EuAg4Au (Cmmm)

EuAg4Au was derived from EuAu5 (P6/mmm) by replacing 80% of the Au by Ag in an ordered pattern.

Method
We optimised the atoms and lattice with plane-wave PBEsol in VASP, keeping the symmetry. We then ran r2SCAN (VASP) and all-electron PBE (FLEUR) on the result. For comparison we relaxed it with the machine-learned potential MACE-MPA-0.

Computing times, on virtual CPUs of a shared server
Method | k-points | One run
PBEsol (VASP) | 8×8×8 | 4 min on 8 CPUs
r2SCAN (VASP) | 8×8×8 | 49 min on 6 CPUs
MACE-MPA-0 | n/a | under 1 s on 1 CPU
One run is the wall time to compute the 6-atom cell from scratch, at fixed geometry with those k-points, plus any analysis of its bands, orbitals and charges, which differs between methods.

The density of states is a broadened average over interpolated bands, and can be 20% or more from the value at the Fermi level itself. The orbitals' densities at the program's own Fermi level add up to more than the PBEsol density of states. Two such values in three are over 10% too low, and some by half. PBEsol: Without U the 4f levels lie too near the Fermi level. r2SCAN: Without U the 4f levels lie too near the Fermi level. PBE: The open 4f shell is treated as ordinary bands, which puts it at or too near the Fermi level, so gaps aren't realistic. The spins were started parallel, and another order may lie lower. The k-mesh alone can make changes of about 3% in the density of states, so its trend here is hardly resolved.

Structure
Orthorhombic, Cmmm (No. 65), with a = 5.495 Å, b = 9.652 Å, c = 4.584 Å
Eu 2a (0, 0, 0)
Ag 4i (0, 0.332, 0), 4f (1/4, 1/4, 1/2)
Au 2c (0, 1/2, 1/2)

Properties
Property | Method and value
Formation energy (eV/atom) | PBEsol gives −0.238, MACE-MPA-0 gives −0.248
Spin moment per atom (μB) | PBEsol gives 1.18, r2SCAN gives 1.20, PBE gives 1.19
Volume per atom (Å³) | PBEsol gives 20.26, MACE-MPA-0 gives 22.01
Bulk modulus (GPa) | MACE-MPA-0 gives 65
Density of states within 0.4 eV of E_F (states/eV per atom) | PBEsol gives 1.04, r2SCAN gives 0.86, PBE gives 0.94

It has no band gap in PBEsol.

Stability
At 0 K, MACE-MPA-0 finds a vibration that is very soft or unstable. Its PBEsol energy of mixing from EuAu5 and EuAg5 in the P6/mmm structure is −14 meV/atom.